Relaxed structures: SnGe9

In SnGe9, every Sn atom was replaced by Si or Pb. Each began in the structure of SnGe9, and the atoms and the lattice relaxed within its symmetry.

SnGe9 (Imm2), relaxed in LDA (VASP):
{"group": "Imm2", "cell": {"a": 4.059, "b": 20.308, "c": 5.743}, "sites": [["Ge", "2b", 0, 0.5, 0.7787], ["Ge", "4d", 0, 0.1065, 0.7431], ["Ge", "4d", 0, 0.203, 0.9986], ["Ge", "4d", 0, 0.3002, 0.7432], ["Ge", "4d", 0, 0.397, 0.0005], ["Sn", "2a", 0, 0, 0.0003]]}

SnGe9 (Imm2), relaxed in SCAN (VASP):
{"group": "Imm2", "cell": {"a": 4.081, "b": 20.42, "c": 5.773}, "sites": [["Ge", "2b", 0, 0.5, 0.2213], ["Ge", "4d", 0, 0.1065, 0.2571], ["Ge", "4d", 0, 0.2029, 0.0016], ["Ge", "4d", 0, 0.3002, 0.2567], ["Ge", "4d", 0, 0.397, 0.9995], ["Sn", "2a", 0, 0, 0.9991]]}

SiGe9 (Imm2), relaxed in r2SCAN (VASP):
{"group": "Imm2", "cell": {"a": 3.995, "b": 19.966, "c": 5.646}, "sites": [["Ge", "2b", 0, 0.5, 0.2588], ["Ge", "4d", 0, 0.098, 0.2477], ["Ge", "4d", 0, 0.1992, 0.9996], ["Ge", "4d", 0, 0.3, 0.2481], ["Ge", "4d", 0, 0.4009, 0.0001], ["Si", "2a", 0, 0, 0.0003]]}

SiGe9 (Imm2), relaxed in LDA (VASP):
{"group": "Imm2", "cell": {"a": 3.982, "b": 19.901, "c": 5.626}, "sites": [["Ge", "2b", 0, 0.5, 0.7412], ["Ge", "4d", 0, 0.0979, 0.7522], ["Ge", "4d", 0, 0.1991, 0.0004], ["Ge", "4d", 0, 0.3, 0.752], ["Ge", "4d", 0, 0.4009, 0.9999], ["Si", "2a", 0, 0, 0.9998]]}

SiGe9 (Imm2), relaxed in SCAN (VASP):
{"group": "Imm2", "cell": {"a": 4.0, "b": 19.992, "c": 5.653}, "sites": [["Ge", "2b", 0, 0.5, 0.741], ["Ge", "4d", 0, 0.0979, 0.7524], ["Ge", "4d", 0, 0.1991, 0.0003], ["Ge", "4d", 0, 0.3, 0.752], ["Ge", "4d", 0, 0.4009, 0], ["Si", "2a", 0, 0, 0.9998]]}

PbGe9 (Imm2), relaxed in r2SCAN (VASP):
{"group": "Imm2", "cell": {"a": 4.092, "b": 20.525, "c": 5.814}, "sites": [["Ge", "2b", 0, 0.5, 0.7908], ["Ge", "4d", 0, 0.1092, 0.7402], ["Ge", "4d", 0, 0.204, 0.9982], ["Ge", "4d", 0, 0.3002, 0.7412], ["Ge", "4d", 0, 0.3959, 0.0005], ["Pb", "2a", 0, 0, 0.999]]}

PbGe9 (Imm2), relaxed in LDA (VASP):
{"group": "Imm2", "cell": {"a": 4.071, "b": 20.449, "c": 5.8}, "sites": [["Ge", "2b", 0, 0.5, 0.208], ["Ge", "4d", 0, 0.1096, 0.2596], ["Ge", "4d", 0, 0.2044, 0.0012], ["Ge", "4d", 0, 0.3003, 0.259], ["Ge", "4d", 0, 0.3958, 0.9997], ["Pb", "2a", 0, 0, 0.0029]]}

PbGe9 (Imm2), relaxed in SCAN (VASP):
{"group": "Imm2", "cell": {"a": 4.094, "b": 20.55, "c": 5.827}, "sites": [["Ge", "2b", 0, 0.5, 0.2094], ["Ge", "4d", 0, 0.1092, 0.2596], ["Ge", "4d", 0, 0.2041, 0.0014], ["Ge", "4d", 0, 0.3002, 0.2586], ["Ge", "4d", 0, 0.396, 0.9996], ["Pb", "2a", 0, 0, 0.002]]}
